Relaxed structures: Cu2CdSiS2Se2

Films of Cu2CdSiS2Se2 with (110) faces were cut to different thicknesses. Each has the bulk's composition, and bare surfaces. Indices refer to the conventional cell of the ordered crystal (Fmm2). On the tetragonal axes of the simpler crystal in which S and Se aren't told apart, (110) is of the type {100}. The in-plane lattice was held at the bulk's, and all atoms relaxed.

Cu2CdSiS2Se2 (Fmm2), relaxed in r2SCAN:
{"group": "Fmm2", "cell": {"a": 7.89, "b": 7.926, "c": 10.579}, "sites": [["Cd", "4a", 0, 0, 0.229], ["Cu", "8b", 0.25, 0.25, 0.0004], ["S", "8d", 0.2169, 0, 0.6065], ["Se", "8c", 0, 0.2242, 0.8673], ["Si", "4a", 0, 0, 0.731]]}

The (110) surface of Cu2CdSiS2Se2 (Fmm2), 5.5 Å film, relaxed in r2SCAN:
16
Lattice="10.5797 0 0 0 5.5918 0 0 0 18.2742" pbc="T T F"
S 8.023 4.195 5.85
Cu 9.116 0.156 6.787
Se 6.106 1.6 7.253
Si 7.911 3.013 7.539
S 9.796 1.923 7.749
Se 2.294 4.49 8.603
Cd 4.429 2.952 8.741
Cu 6.193 0.118 9.105
Cu 0.903 2.718 9.17
Cd 9.719 5.476 9.534
Se 7.584 3.938 9.671
S 4.506 0.913 10.525
Si 2.621 5.415 10.736
Se 0.816 1.236 11.021
Cu 3.826 2.68 11.488
S 2.733 4.233 12.424

The (110) surface of Cu2CdSiS2Se2 (Fmm2), 5.5 Å film, relaxed in PBEsol:
16
Lattice="10.5354 0 0 0 5.5405 0 0 0 18.2742" pbc="T T F"
S 7.942 4.183 5.871
Cu 9.038 0.151 6.857
Se 6.082 1.558 7.282
Si 7.878 2.99 7.564
S 9.783 1.925 7.734
Se 2.295 4.453 8.574
Cd 4.474 2.974 8.771
Cu 6.15 0.093 9.128
Cu 0.882 2.717 9.147
Cd 9.741 5.377 9.503
Se 7.563 3.897 9.7
S 4.515 0.885 10.54
Si 2.611 5.361 10.711
Se 0.814 1.252 10.992
Cu 3.77 2.659 11.417
S 2.674 4.167 12.403

The (110) surface of Cu2CdSiS2Se2 (Fmm2), 5.5 Å film, relaxed in HSE06:
16
Lattice="10.6944 0 0 0 5.609 0 0 0 18.2742" pbc="T T F"
S 8.104 4.195 5.811
Cu 9.201 0.213 6.641
Se 6.215 1.645 7.265
Si 8.006 3.072 7.533
S 9.857 1.93 7.753
Se 2.386 4.466 8.608
Cd 4.357 2.786 8.668
Cu 6.326 0.174 9.137
Cu 0.979 2.671 9.137
Cd 9.704 0.059 9.606
Se 7.733 3.988 9.666
S 4.51 0.915 10.521
Si 2.659 5.382 10.742
Se 0.867 1.2 11.009
Cu 3.853 2.632 11.633
S 2.757 4.259 12.463

The (110) surface of Cu2CdSiS2Se2 (Fmm2), 8.3 Å film, relaxed in r2SCAN:
24
Lattice="10.5797 0 0 0 5.5918 0 0 0 21.0444" pbc="T T F"
S 9.063 4.166 6.443
Se 6.141 1.952 6.602
Si 7.959 2.956 7.666
Cd 4.164 3.523 7.931
Cu 10.09 5.346 8.021
Cu 5.659 0.335 8.233
S 9.444 1.728 8.838
Se 1.483 4.314 9.031
S 3.919 1.254 9.314
Se 6.731 4.151 9.268
Si 2.619 0.027 10.522
Cd 8.584 0.027 10.522
Cu 0.112 2.823 10.522
Cu 5.108 2.823 10.522
S 3.919 4.391 11.73
Se 6.731 1.494 11.777
Se 1.483 1.332 12.014
S 9.444 3.917 12.206
Cu 5.659 5.311 12.811
Cu 10.09 0.299 13.023
Cd 4.164 2.123 13.113
Si 7.959 2.689 13.378
Se 6.141 3.693 14.442
S 9.063 1.479 14.602

The (110) surface of Cu2CdSiS2Se2 (Fmm2), 8.3 Å film, relaxed in PBEsol:
24
Lattice="10.5354 0 0 0 5.5405 0 0 0 21.0444" pbc="T T F"
S 9.02 4.151 6.462
Se 6.087 1.953 6.659
Si 7.92 2.945 7.708
Cd 4.147 3.544 7.983
Cu 10.042 5.278 8.053
Cu 5.634 0.347 8.286
S 9.452 1.719 8.837
Se 1.456 4.252 9.031
S 3.89 1.26 9.308
Se 6.718 4.134 9.327
Si 2.588 0.027 10.522
Cd 8.623 0.027 10.522
Cu 0.095 2.797 10.522
Cu 5.08 2.797 10.522
Se 6.718 1.459 11.717
S 3.89 4.334 11.736
Se 1.456 1.341 12.014
S 9.452 3.874 12.208
Cu 5.634 5.246 12.758
Cu 10.042 0.316 12.991
Cd 4.147 2.049 13.061
Si 7.92 2.648 13.336
Se 6.087 3.64 14.385
S 9.02 1.443 14.582

The (110) surface of Cu2CdSiS2Se2 (Fmm2), 8.3 Å film, relaxed in HSE06:
24
Lattice="10.6944 0 0 0 5.609 0 0 0 21.0444" pbc="T T F"
S 9.192 4.081 6.417
Se 6.174 2.024 6.544
Si 8.032 2.937 7.645
Cd 4.151 3.429 7.937
Cu 10.202 5.363 7.952
Cu 5.784 0.34 8.129
S 9.465 1.696 8.863
Se 1.576 4.339 9.017
Se 6.777 4.14 9.198
S 4.025 1.217 9.319
Si 2.702 0.027 10.522
Cd 8.515 0.027 10.522
Cu 0.136 2.831 10.522
Cu 5.201 2.831 10.522
S 4.025 4.446 11.725
Se 6.777 1.523 11.847
Se 1.576 1.324 12.027
S 9.465 3.966 12.181
Cu 5.784 5.323 12.915
Cu 10.202 0.3 13.093
Cd 4.151 2.234 13.108
Si 8.032 2.726 13.399
Se 6.174 3.639 14.5
S 9.192 1.581 14.627

The (110) surface of Cu2CdSiS2Se2 (Fmm2), 11.1 Å film, relaxed in r2SCAN:
32
Lattice="10.5797 0 0 0 5.5918 0 0 0 23.8146" pbc="T T F"
S 9.118 4.099 6.465
Se 6.156 1.914 6.555
Si 7.961 2.908 7.655
Cd 4.215 3.41 7.92
Cu 10.121 5.279 8.054
Cu 5.747 0.287 8.191
S 9.322 1.628 8.868
Se 1.673 4.318 8.912
Se 6.702 4.074 9.274
S 4.104 1.227 9.421
Cu 0.066 2.971 10.19
Si 2.777 5.561 10.509
Cd 8.142 0.275 10.649
Cu 5.151 2.811 10.677
Se 1.238 1.275 11.567
S 4.08 4.442 11.86
S 9.37 4.013 11.955
Se 6.527 1.587 12.247
Cu 10.441 0.052 13.138
Cd 2.852 2.588 13.166
Si 8.067 2.894 13.305
Cu 5.356 5.483 13.624
S 9.394 1.636 14.393
Se 1.413 4.38 14.541
S 4.032 1.235 14.947
Se 6.963 4.136 14.902
Cu 0.458 2.576 15.624
Cu 4.831 3.176 15.76
Cd 9.505 5.044 15.895
Si 2.671 5.547 16.159
Se 0.866 0.949 17.26
S 3.828 4.356 17.35

The (110) surface of Cu2CdSiS2Se2 (Fmm2), 11.1 Å film, relaxed in PBEsol:
32
Lattice="10.5354 0 0 0 5.5405 0 0 0 23.8146" pbc="T T F"
S 9.095 4.077 6.51
Se 6.117 1.896 6.624
Si 7.935 2.883 7.709
Cd 4.21 3.425 7.977
Cu 10.077 5.202 8.127
Cu 5.715 0.282 8.254
S 9.322 1.608 8.907
Se 1.644 4.264 8.938
Se 6.686 4.038 9.338
S 4.058 1.219 9.41
Cu 0.052 2.964 10.229
Si 2.748 5.504 10.537
Cd 8.134 0.284 10.666
Cu 5.115 2.764 10.665
Se 1.209 1.286 11.59
S 9.362 3.989 11.949
S 4.095 4.388 11.865
Se 6.476 1.551 12.225
Cu 10.383 0.073 13.149
Cd 2.866 2.553 13.148
Si 8.015 2.873 13.278
Cu 5.32 5.413 13.585
S 9.326 1.617 14.404
Se 1.418 4.339 14.476
S 4.054 1.228 14.908
Se 6.912 4.113 14.876
Cu 0.447 2.555 15.561
Cu 4.809 3.175 15.687
Cd 9.477 4.952 15.838
Si 2.668 5.494 16.105
Se 0.849 0.94 17.191
S 3.827 4.3 17.304

The (110) surface of Cu2CdSiS2Se2 (Fmm2), 13.9 Å film, relaxed in r2SCAN:
40
Lattice="10.5797 0 0 0 5.5918 0 0 0 26.5848" pbc="T T F"
S 9.079 4.121 6.429
Se 6.139 1.916 6.568
Si 7.958 2.914 7.639
Cd 4.207 3.407 7.945
Cu 10.112 5.294 8.002
Cu 5.75 0.286 8.205
S 9.378 1.659 8.812
Se 1.657 4.341 8.89
Se 6.733 4.083 9.277
S 4.118 1.227 9.458
Cu 0.107 2.964 10.197
Si 2.746 5.576 10.502
Cd 8.341 0.168 10.581
Cu 5.206 2.815 10.685
Se 1.212 1.249 11.621
S 3.977 4.367 11.82
S 9.523 3.98 12.027
Se 6.714 1.535 12.114
Cu 5.183 0.04 13.292
Cu 10.494 0.04 13.292
Cd 2.531 2.836 13.292
Si 8.175 2.836 13.292
Se 6.714 4.137 14.471
S 9.523 1.692 14.558
S 3.977 1.305 14.765
Se 1.212 4.423 14.963
Cu 5.206 2.857 15.899
Cd 8.341 5.504 16.004
Si 2.746 0.096 16.083
Cu 0.107 2.708 16.388
S 4.118 4.445 17.127
Se 6.733 1.589 17.308
Se 1.657 1.331 17.695
S 9.378 4.013 17.773
Cu 5.75 5.386 18.38
Cu 10.112 0.378 18.583
Cd 4.207 2.265 18.64
Si 7.958 2.758 18.945
Se 6.139 3.756 20.017
S 9.079 1.552 20.156

The (110) surface of Cu2CdSiS2Se2 (Fmm2), 13.9 Å film, relaxed in PBEsol:
40
Lattice="10.5354 0 0 0 5.5405 0 0 0 26.5848" pbc="T T F"
S 9.058 4.094 6.487
Se 6.098 1.899 6.637
Si 7.93 2.885 7.702
Cd 4.198 3.416 8.009
Cu 10.062 5.214 8.091
Cu 5.716 0.281 8.263
S 9.374 1.639 8.864
Se 1.631 4.29 8.924
Se 6.711 4.049 9.342
S 4.091 1.221 9.468
Cu 0.104 2.949 10.239
Si 2.724 5.52 10.538
Cd 8.321 0.175 10.611
Cu 5.175 2.78 10.691
Se 1.187 1.255 11.654
S 3.985 4.315 11.844
S 9.5 3.95 12.027
Se 6.665 1.509 12.111
Cu 5.163 0.04 13.292
Cu 10.438 0.04 13.292
Cd 2.538 2.81 13.292
Si 8.132 2.81 13.292
Se 6.665 4.111 14.474
S 9.5 1.67 14.557
S 3.985 1.305 14.741
Se 1.187 4.365 14.931
Cu 5.175 2.84 15.894
Si 2.724 0.1 16.047
Cd 8.321 5.445 15.974
Cu 0.104 2.671 16.346
S 4.091 4.399 17.116
Se 6.711 1.571 17.243
Se 1.631 1.33 17.661
S 9.374 3.981 17.721
Cu 5.716 5.339 18.322
Cu 10.062 0.406 18.494
Cd 4.198 2.204 18.576
Si 7.93 2.735 18.883
Se 6.098 3.721 19.948
S 9.058 1.526 20.098
